Crystal record: Zn8SeTe7 (Pmm2)

Zn8SeTe7 was built from Hg8SeTe7 (Pmm2; itself made from HgTe by substitution) by replacing Hg by Zn.

Structure relaxed by r2SCAN in the program VASP. Also run on that structure: the hybrid HSE06 (VASP). Relaxed separately: PBEsol (GPAW) and the machine-learned potential PET-OMat-S+D3(BJ).

Computing times, on virtual CPUs of a shared Intel Xeon server
Method | k-points | One run
r2SCAN (VASP) | 6×3×2 | not given
PBEsol (GPAW) | 6×3×2 | 7 min on 4 CPUs
LAK (VASP) | 6×3×2 | not given
HSE06 (VASP) | 4×2×1 | not given
PET-OMat-S+D3(BJ) | n/a | under 1 s on 1 CPU
One run is the wall time to compute the 16-atom cell from scratch, at fixed geometry with those k-points, plus any analysis of its bands, orbitals and charges, which differs between methods.

Spin-orbit coupling is left out of the properties listed below, though the crystal holds Te.

Orthorhombic, Pmm2 (No. 25), with a = 4.286 Å, b = 8.578 Å, c = 12.085 Å
Se 1d (1/2, 1/2, 0.3752)
Te 1c (1/2, 0, 0.3744), 2g (0, 0.254, 0.6202), 1c (1/2, 0, 0.8747), 1d (1/2, 1/2, 0.8752), 2g (0, 0.253, 0.1297)
Zn 1a (0, 0, 0.0037), 2h (1/2, 0.262, 0.2571), 1a (0, 0, 0.4996), 1b (0, 1/2, 0.4870), 2h (1/2, 0.252, 0.7476), 1b (0, 1/2, 0.0011)

Property | r2SCAN | HSE06 | PBEsol | PET-OMat-S+D3(BJ)
Band gap (eV) | 1.53 | 1.95 | 1.03 | n/a
Formation energy (eV/atom) | −0.592 | n/a | −0.427 | −0.414
Volume per atom (Å³) | 27.77 | n/a | 27.08 | 27.48
Bulk modulus (GPa) | n/a | n/a | n/a | 50
Harmonic-mean electron mass (m_e) | 0.128 | n/a | 0.093 | n/a
Harmonic-mean hole mass (m_e) | 0.27 | n/a | 0.21 | n/a

In r2SCAN the gap is direct; the valence edge is mainly Te p; the conduction edge is mainly Zn s and Te s.

At 0 K, PET-OMat-S+D3(BJ) finds no imaginary vibration in a supercell of 32 atoms.